Orthorhombic Co2Ni12CuAg from first principles

This crystal was modelled from IrNi6Cu (Fmmm) by replacing 50% of the Cu by Ag in an ordered pattern, then replacing Ir by Co.

The geometry is from r2SCAN (VASP, 500 eV cutoff) under symmetry constraints. Values from PBEsol (VASP) and the machine-learned potential SevenNet-0 follow a separate relaxation.

Computing times, on virtual CPUs of a shared AMD EPYC server
Method | k-points | One run
r2SCAN (VASP) | 6×5×5 | 9.6 min on 16 CPUs
PBEsol (VASP) | 6×5×5 | 2.6 min on 12 CPUs
SevenNet-0 | n/a | under 1 s on 1 CPU
One run is the wall time to compute the 16-atom cell from scratch, at fixed geometry with those k-points, plus any analysis of its bands, orbitals and charges, which differs between methods.

r2SCAN tends to overstate a metal's moments. The density of states is a broadened average over interpolated bands, and can be 20% or more from the value at the Fermi level itself. The spins were started parallel, and another order may lie lower.

The crystal is orthorhombic, Cmmm (No. 65), with a = 6.971 Å, b = 10.054 Å, c = 5.056 Å. Its sites are Ni 4j (0, 0.2552, 1/2), 4i (0, 0.2446, 0), 16r (0.257, 0.1286, 0.245); Ag 2d (0, 0, 1/2); Cu 2b (0, 1/2, 0); Co 2a (0, 0, 0), 2c (0, 1/2, 1/2).

Property | Method and value
Formation energy (eV/atom) | r2SCAN gives 0.091, PBEsol gives 0.087, SevenNet-0 gives 0.100
Spin moment per atom (μB) | r2SCAN gives 0.76, PBEsol gives 0.65
Volume per atom (Å³) | r2SCAN gives 11.07, PBEsol gives 10.83, SevenNet-0 gives 11.29
Bulk modulus (GPa) | SevenNet-0 gives 194
Density of states within 0.4 eV of E_F (states/eV per atom) | r2SCAN gives 1.05, PBEsol gives 1.38

It has no band gap in r2SCAN, and the states at the Fermi level are mainly Ni d.

At 0 K, SevenNet-0 finds no imaginary vibration in a supercell of 32 atoms. In r2SCAN it is unstable against its elements.